Crystal record: W2TiVO8 (Cmmm)

The starting structure is that of TiO2 (P4_2/mnm), with 1/2 of the Ti replaced by W and 1/4 of the Ti replaced by V in one ordered arrangement.

Method
Structure relaxed by PBE in the program VASP. Relaxed separately: the machine-learned potential MACE-MPA-0.

Computing times, on virtual CPUs of a shared server
Method | k-points | One run
PBE (VASP) | 7×7×6 | 6.9 min on 2 CPUs
MACE-MPA-0 | n/a | under 1 s on 1 CPU
One run is the wall time to compute the 12-atom cell from scratch, at fixed geometry with those k-points, plus any analysis of its bands, orbitals and charges, which differs between methods.

The density of states is a broadened average over interpolated bands, and can be 20% or more from the value at the Fermi level itself. The properties listed below are for a state without spin. A further run found that under PBE a magnetic state lies lower, so the missing moment comes from the set-up and isn't that functional's prediction.

Properties
Formation energy (eV/atom): PBE gives −2.305
Volume per atom (Å³): PBE gives 10.89, MACE-MPA-0 gives 11.53
Bulk modulus (GPa): PBE gives 245, MACE-MPA-0 gives 177
Density of states within 0.4 eV of E_F (states/eV per atom): PBE gives 0.53
Shear modulus (GPa): PBE gives 117, MACE-MPA-0 gives 69
Debye temperature from elasticity (K): PBE gives 591, MACE-MPA-0 gives 458
Highest phonon at Γ (cm⁻¹): PBE gives 742, MACE-MPA-0 gives 655

It has no band gap in PBE, and the states at the Fermi level are mainly V d and W d.

Stability
At 0 K, PBE finds no imaginary vibration at the zone centre, though MACE-MPA-0 finds it unstable, with imaginary vibration at the zone centre (down to 301i cm⁻¹).

Structure
data_W2TiVO8
_symmetry_space_group_name_H-M 'Cmmm'
_symmetry_Int_Tables_number 65
_cell_length_a 6.676
_cell_length_b 6.866
_cell_length_c 5.704
_cell_angle_alpha 90
_cell_angle_beta 90
_cell_angle_gamma 90
loop_
_atom_site_label
_atom_site_fract_x
_atom_site_fract_y
_atom_site_fract_z
O1 0 0.3026 0
O2 0.2042 0 0.2546
O3 0 0.2781 0.5
Ti1 0 0 0
V1 0 0 0.5
W1 0 0.5 0.2716